Relaxed structures: Ba2Au3Sn4Ge

One point defect at a time was put into Ba2Au3Sn4Ge: Sn vacancy (site 1 of 3); Au vacancy (5-fold site). The perfect cell has 30 atoms. Its lattice was held, and the atoms relaxed.

A neutral Sn vacancy (site 1 of 3) in Ba2Au3Sn4Ge (P-4m2), 30-atom cell, relaxed in r2SCAN:
{"group": "C222", "cell": {"a": 6.891, "b": 20.673, "c": 11.165}, "sites": [["Au", "2b", 0, 0.5, 0], ["Au", "4g", 0, 0.166, 0], ["Au", "4k", 0.25, 0.25, 0.3715], ["Au", "8l", 0.2325, 0.4138, 0.629], ["Ba", "4k", 0.25, 0.25, 0.7582], ["Ba", "8l", 0.2462, 0.0818, 0.2511], ["Ge", "2a", 0, 0, 0], ["Ge", "4g", 0, 0.3341, 0], ["Sn", "2c", 0, 0.5, 0.5], ["Sn", "4h", 0, 0.1623, 0.5], ["Sn", "4h", 0, 0.3278, 0.5], ["Sn", "4k", 0.25, 0.25, 0.1266], ["Sn", "8l", 0.2499, 0.0828, 0.8732]]}

A neutral Sn vacancy (site 1 of 3) in Ba2Au3Sn4Ge (P-4m2), 30-atom cell, relaxed in PBEsol:
{"group": "C222", "cell": {"a": 6.815, "b": 20.445, "c": 11.08}, "sites": [["Au", "2b", 0, 0.5, 0], ["Au", "4g", 0, 0.1661, 0], ["Au", "4k", 0.25, 0.25, 0.3715], ["Au", "8l", 0.235, 0.4145, 0.6286], ["Ba", "4k", 0.25, 0.25, 0.7576], ["Ba", "8l", 0.2466, 0.0819, 0.2506], ["Ge", "2a", 0, 0, 0], ["Ge", "4g", 0, 0.3339, 0], ["Sn", "2c", 0, 0.5, 0.5], ["Sn", "4h", 0, 0.1621, 0.5], ["Sn", "4h", 0, 0.3286, 0.5], ["Sn", "4k", 0.25, 0.25, 0.1277], ["Sn", "8l", 0.2497, 0.0828, 0.8719]]}

A neutral Au vacancy (5-fold site) in Ba2Au3Sn4Ge (P-4m2), 30-atom cell, relaxed in r2SCAN:
29
Lattice="4.8727 -4.8727 0 -4.8727 -9.7453 0 0 0 -11.1654" pbc="T T T"
Ge 2.436 -7.309 -11.162
Au 0 -4.873 -11.146
Sn -2.436 -9.745 -9.793
Sn -2.429 -4.869 -9.736
Sn 2.429 -4.876 -9.736
Ba 0 -12.182 -8.475
Ba -0.015 -7.321 -8.452
Ba 0.015 -2.424 -8.452
Au -2.436 -9.745 -7.06
Au 2.426 -9.764 -6.99
Au 2.447 -4.854 -6.99
Sn 2.436 -7.309 -5.609
Sn 0 -4.873 -5.591
Sn 0.026 -14.561 -5.539
Sn -2.36 -12.16 -5.524
Sn -0.026 -9.803 -5.539
Sn -2.513 -7.331 -5.524
Au -0.003 -7.317 -4.15
Au 0.003 -2.428 -4.15
Ba -2.436 -9.745 -2.713
Ba 2.418 -4.897 -2.734
Ba -2.418 -4.848 -2.734
Sn 0 -12.182 -1.544
Sn -0.026 -7.306 -1.385
Sn 0.026 -2.439 -1.385
Au -0.015 -14.576 -0.022
Ge -2.369 -12.204 -0.008
Au 0.015 -9.788 -0.022
Ge -2.504 -7.287 -0.008

A neutral Au vacancy (5-fold site) in Ba2Au3Sn4Ge (P-4m2), 30-atom cell, relaxed in PBEsol:
29
Lattice="4.8189 -4.8189 0 -4.8189 -9.6379 0 0 0 -11.0795" pbc="T T T"
Ge 2.409 -7.228 -11.056
Au 0 -4.819 -11.03
Sn 2.376 -9.671 -9.679
Sn -2.409 -9.638 -9.688
Sn 2.443 -4.786 -9.679
Ba -0.002 -7.226 -8.39
Ba 0.002 -2.412 -8.39
Ba 0 -12.047 -8.293
Au 2.384 -9.654 -6.943
Au -2.409 -9.638 -6.941
Au 2.435 -4.803 -6.943
Sn 2.409 -7.228 -5.535
Sn 0 -4.819 -5.527
Sn -0.002 -14.394 -5.406
Sn -2.342 -12.052 -5.416
Sn 0.002 -9.7 -5.406
Sn -2.477 -7.224 -5.416
Au 0.004 -7.22 -4.022
Au -0.004 -2.418 -4.022
Ba -2.409 -9.638 -2.72
Ba 2.315 -4.923 -2.636
Ba -2.315 -4.714 -2.636
Sn 0 -12.047 -2.222
Sn -0.132 -7.315 -1.255
Sn 0.132 -2.323 -1.255
Au 0.038 -14.163 -0.113
Ge -1.99 -12.04 -0.137
Au -0.038 -9.931 -0.113
Ge -2.829 -7.236 -0.137
